Relaxed structures: WVS4

Sheets with different numbers of (100) layers were taken from layered WVS4, stacked as in the bulk. Indices refer to the conventional cell of the ordered crystal (Pmma). On the hexagonal axes of the simpler crystal in which V and W aren't told apart, (100) is of the type {0001}. Each sheet stands free in vacuum, and its atoms and in-plane lattice relaxed.

WVS4 (Pmma), relaxed in rev-vdW-DF2 (VASP):
{"group": "Pmma", "cell": {"a": 12.066, "b": 3.167, "c": 5.497}, "sites": [["S", "4i", 0.1233, 0, 0.1616], ["S", "4j", 0.1247, 0.5, 0.6745], ["V", "2e", 0.25, 0, 0.8308], ["W", "2f", 0.25, 0.5, 0.3377]]}

WVS4 (Pmma), relaxed in BEEF-vdW (VASP):
{"group": "Pmma", "cell": {"a": 12.916, "b": 3.195, "c": 5.547}, "sites": [["S", "4i", 0.132, 0, 0.1629], ["S", "4j", 0.1331, 0.5, 0.6742], ["V", "2e", 0.25, 0, 0.8304], ["W", "2f", 0.25, 0.5, 0.3387]]}

A sheet of WVS4 (Pmma), 1 layer, relaxed in r2SCAN+D3(BJ) (VASP):
6
Lattice="3.1742 0 0 0 5.5126 0 0 0 16.0573" pbc="T T F"
S 1.587 1.795 6.528
S 0 4.62 6.517
V 0 0.945 8.029
W 1.587 3.643 8.029
S 1.587 1.795 9.529
S 0 4.62 9.54

A sheet of WVS4 (Pmma), 1 layer, relaxed in rev-vdW-DF2 (VASP):
6
Lattice="3.1687 0 0 0 5.5026 0 0 0 16.0573" pbc="T T F"
S 1.584 1.79 6.519
S 0 4.613 6.499
V 0 0.934 8.029
W 1.584 3.644 8.029
S 1.584 1.79 9.538
S 0 4.613 9.558

A sheet of WVS4 (Pmma), 1 layer, relaxed in BEEF-vdW (VASP):
6
Lattice="3.1935 0 0 0 5.5448 0 0 0 16.0573" pbc="T T F"
S 1.597 1.809 6.519
S 0 4.644 6.503
V 0 0.945 8.029
W 1.597 3.668 8.029
S 1.597 1.809 9.539
S 0 4.644 9.555

A sheet of WVS4 (Pmma), 2 layers, relaxed in r2SCAN+D3(BJ) (VASP):
12
Lattice="3.1712 0 0 0 5.5069 0 0 0 22.0893" pbc="T T F"
S 1.586 1.791 6.517
S 0 4.614 6.503
V 0 0.941 8.021
W 1.586 3.639 8.018
S 1.586 1.793 9.517
S 0 4.614 9.524
S 0 0.893 12.565
S 1.586 3.714 12.572
W 1.586 1.868 14.072
V 0 4.566 14.068
S 0 0.893 15.586
S 1.586 3.716 15.572

A sheet of WVS4 (Pmma), 2 layers, relaxed in rev-vdW-DF2 (VASP):
12
Lattice="3.168 0 0 0 5.4999 0 0 0 22.0893" pbc="T T F"
S 1.584 1.79 6.517
S 0 4.612 6.493
V 0 0.932 8.031
W 1.584 3.645 8.026
S 1.584 1.793 9.536
S 0 4.611 9.553
S 0 0.888 12.536
S 1.584 3.707 12.553
W 1.584 1.854 14.063
V 0 4.568 14.059
S 0 0.888 15.597
S 1.584 3.71 15.573

A sheet of WVS4 (Pmma), 2 layers, relaxed in BEEF-vdW (VASP):
12
Lattice="3.1939 0 0 0 5.5453 0 0 0 22.0893" pbc="T T F"
S 1.597 1.808 6.285
S 0 4.643 6.268
V 0 0.943 7.797
W 1.597 3.668 7.796
S 1.597 1.808 9.305
S 0 4.644 9.319
S 0 0.902 12.77
S 1.597 3.737 12.784
W 1.597 1.877 14.293
V 0 4.602 14.292
S 0 0.902 15.821
S 1.597 3.738 15.805
